Relaxed structures: SnGe2Te3

In SnGe2Te3, every Te atom was replaced by S or Se. Each began in the structure of SnGe2Te3, and the atoms and the lattice relaxed within its symmetry.

SnGe2Te3 (P3m1), relaxed in PBE (VASP):
{"group": "P3m1", "cell": {"a": 4.319, "c": 11.046}, "sites": [["Ge", "1a", 0, 0, 0.0176], ["Ge", "1b", "1/3", "2/3", 0.3359], ["Sn", "1c", "2/3", "1/3", 0.6769], ["Te", "1a", 0, 0, 0.4675], ["Te", "1b", "1/3", "2/3", 0.8319], ["Te", "1c", "2/3", "1/3", 0.1492]]}

SnGe2S3 (P3m1), relaxed in PBE (VASP):
{"group": "P3m1", "cell": {"a": 3.901, "c": 10.209}, "sites": [["Ge", "1a", 0, 0, 0.0215], ["Ge", "1b", "1/3", "2/3", 0.3372], ["S", "1a", 0, 0, 0.4625], ["S", "1b", "1/3", "2/3", 0.8307], ["S", "1c", "2/3", "1/3", 0.1462], ["Sn", "1c", "2/3", "1/3", 0.6809]]}

SnGe2S3 (P3m1), relaxed in r2SCAN (GPAW) (doubtful: it relaxed to a cell whose proportions differ from the given one's by over 8%):
{"group": "P3m1", "cell": {"a": 3.808, "c": 10.878}, "sites": [["Ge", "1a", 0, 0, 0.6604], ["Ge", "1c", "2/3", "1/3", 0.9724], ["S", "1a", 0, 0, 0.1723], ["S", "1b", "1/3", "2/3", 0.8592], ["S", "1c", "2/3", "1/3", 0.5476], ["Sn", "1b", "1/3", "2/3", 0.3091]]}

SnGe2Se3 (P3m1), relaxed in PBE (VASP):
{"group": "P3m1", "cell": {"a": 4.069, "c": 10.493}, "sites": [["Ge", "1a", 0, 0, 0.6634], ["Ge", "1c", "2/3", "1/3", 0.9807], ["Se", "1a", 0, 0, 0.169], ["Se", "1b", "1/3", "2/3", 0.852], ["Se", "1c", "2/3", "1/3", 0.5342], ["Sn", "1b", "1/3", "2/3", 0.3217]]}
